Relaxed structures: SnMgTiTe4

In a sheet of SnMgTiTe4, one Sn atom in 4 was replaced by Al, Au or Bi. All runs used one cell of 28 atoms, in which the atoms and the in-plane lattice relaxed.

A sheet of SnMgTiTe4, spin-polarized, relaxed in PBE:
28
Lattice="8.2192 0 0 -4.1096 7.118 0 0 0 24.0578" pbc="T T F"
Te 0 0 6.461
Te 4.11 0 6.461
Te -2.055 3.559 6.461
Te 2.055 3.559 6.461
Mg 2.055 1.186 7.873
Mg 6.164 1.186 7.873
Mg 0 4.745 7.873
Mg 4.11 4.745 7.873
Te 0 2.373 10.157
Te 4.11 2.373 10.157
Te -2.055 5.932 10.157
Te 2.055 5.932 10.157
Sn 0 0 11.983
Sn 4.11 0 11.983
Sn -2.055 3.559 11.983
Sn 2.055 3.559 11.983
Te 2.055 1.186 14.378
Te 6.164 1.186 14.378
Te 0 4.745 14.378
Te 4.11 4.745 14.378
Ti 0 2.373 16.039
Ti 4.11 2.373 16.039
Ti -2.055 5.932 16.039
Ti 2.055 5.932 16.039
Te 0 0 17.554
Te 4.11 0 17.554
Te -2.055 3.559 17.554
Te 2.055 3.559 17.554

Al substituting for Sn in a sheet of SnMgTiTe4, 1 in 4, spin-polarized, relaxed in PBE:
28
Lattice="8.1686 0 0 -4.0843 7.0742 0 0 0 24.0578" pbc="T T F"
Te 0 0 6.422
Te -2.004 3.559 6.545
Te 2.004 3.559 6.545
Te 0 7.03 6.545
Mg 2.01 1.161 7.926
Mg 6.158 1.161 7.926
Mg 4.084 4.753 7.926
Mg 0 4.716 8.069
Te 4.084 2.358 10.136
Te 0 2.239 10.296
Te -2.146 5.955 10.296
Te 2.146 5.955 10.296
Al 0 0 12.004
Sn 4.084 0.025 12.002
Sn 2.064 3.525 12.002
Sn 6.105 3.525 12.002
Te 1.942 1.121 14.242
Te 6.227 1.121 14.242
Te 4.084 4.832 14.242
Te 0 4.716 14.339
Ti 4.084 2.358 15.886
Ti 0 2.357 15.991
Ti -2.043 5.895 15.991
Ti 2.043 5.895 15.991
Te 0 0 17.528
Te 4.084 0.043 17.462
Te 2.079 3.516 17.462
Te 6.089 3.516 17.462

Au substituting for Sn in a sheet of SnMgTiTe4, 1 in 4, spin-polarized, relaxed in PBE:
28
Lattice="8.0955 -0.0478 0 -4.0892 6.9861 0 0 0 24.0578" pbc="T T F"
Te 7.999 0.004 6.282
Te 3.84 0.011 6.395
Te 1.969 3.487 6.353
Te 5.913 3.602 6.393
Mg 5.975 1.173 7.784
Mg -0.047 4.647 7.941
Mg 1.84 1.169 7.956
Mg 3.912 4.755 7.958
Te -0.14 2.455 9.985
Te 1.808 5.827 9.986
Te 4.002 2.312 10.072
Te -2.487 6.058 10.466
Sn 1.926 3.509 11.822
Sn 3.99 -0.007 11.934
Sn 6.004 3.482 11.934
Au 7.686 0.181 11.966
Te 6.428 0.912 14.295
Te 2.172 1.09 14.48
Te 4.146 4.508 14.479
Te 0.082 4.576 14.473
Ti 0.106 2.198 16.113
Ti -1.916 5.728 16.1
Ti 2.154 5.743 16.113
Ti 4.044 2.288 16.164
Te -1.894 3.378 17.655
Te 2.137 3.389 17.706
Te -3.948 6.902 17.729
Te 0.131 6.884 17.655

Bi substituting for Sn in a sheet of SnMgTiTe4, 1 in 4, spin-polarized, relaxed in PBE:
28
Lattice="8.3208 0 0 -4.1604 7.206 0 0 0 24.0578" pbc="T T F"
Te 0 0 6.506
Te 4.16 0.144 6.507
Te 2.205 3.531 6.507
Te 6.116 3.531 6.507
Mg 0 4.804 7.358
Mg 2.039 1.177 7.915
Mg 6.282 1.177 7.915
Mg 4.16 4.852 7.915
Te 0 2.419 10.184
Te 4.16 2.402 10.248
Te -2.065 5.996 10.184
Te 2.065 5.996 10.184
Bi 0 0 11.946
Sn 4.16 0.014 12.044
Sn 2.092 3.596 12.044
Sn 6.229 3.596 12.044
Te 2.071 1.195 14.379
Te 6.25 1.195 14.379
Te 0 4.804 14.403
Te 4.16 4.815 14.379
Ti 0 2.429 16.048
Ti 4.16 2.402 16.003
Ti -2.057 5.991 16.048
Ti 2.057 5.991 16.048
Te 0 0 17.508
Te 4.16 0.016 17.524
Te 2.094 3.595 17.524
Te 6.227 3.595 17.524
